VZr2NbO8 (Cmm2)

This crystal was modelled from VHf2NbO8 (Cmm2; itself made from VO2 by substitution) by replacing Hf by Zr.

Method
r2SCAN: meta-GGA DFT (VASP), gave the structure
PBEsol: plane-wave DFT (VASP), relaxed for itself
PET-OMat-S: machine-learned potential, relaxed for itself

Computing times, on virtual CPUs of a shared Intel Xeon server
Method | k-points | One run
r2SCAN (VASP) | 7×7×5 | 4.8 min on 6 CPUs
PBEsol (VASP) | 7×7×5 | 2.7 min on 4 CPUs
SCAN (VASP) | 7×7×5 | 6.7 min on 4 CPUs
PET-OMat-S | n/a | under 1 s on 1 CPU
One run is the wall time to compute the 12-atom cell from scratch, at fixed geometry with those k-points, plus any analysis of its bands, orbitals and charges, which differs between methods.

r2SCAN often misses the gap of magnetic compounds like this one. The density of states is a broadened average over interpolated bands, and can be 20% or more from the value at the Fermi level itself. The spins were started parallel, and another order may lie lower.

Properties
Formation energy (eV/atom): r2SCAN gives −3.261, PBEsol gives −3.014
Spin moment per atom (μB): r2SCAN gives 0.17, PBEsol gives 0.17
Volume per atom (Å³): r2SCAN gives 11.97, PBEsol gives 11.78, PET-OMat-S gives 12.38
Bulk modulus (GPa): PET-OMat-S gives 189
Density of states within 0.4 eV of E_F (states/eV per atom): r2SCAN gives 0.26, PBEsol gives 0.32

It has no band gap in r2SCAN, and the states at the Fermi level are mainly V d.

Stability
At 0 K, PET-OMat-S finds it unstable, with imaginary vibration in a supercell of 48 atoms (down to 43i cm⁻¹).

Structure
data_VZr2NbO8
_symmetry_space_group_name_H-M 'Cmm2'
_symmetry_Int_Tables_number 35
_cell_length_a 6.723
_cell_length_b 6.783
_cell_length_c 6.3
_cell_angle_alpha 90
_cell_angle_beta 90
_cell_angle_gamma 90
loop_
_atom_site_label
_atom_site_fract_x
_atom_site_fract_y
_atom_site_fract_z
O1 0 0.3087 0.9892
O2 0.1926 0 0.2604
O3 0 0.303 0.5144
O4 0.2016 0 0.7415
V1 0 0 0.5027
Nb1 0 0.5 0.7367
Zr1 0 0 0.0005
Zr2 0 0.5 0.249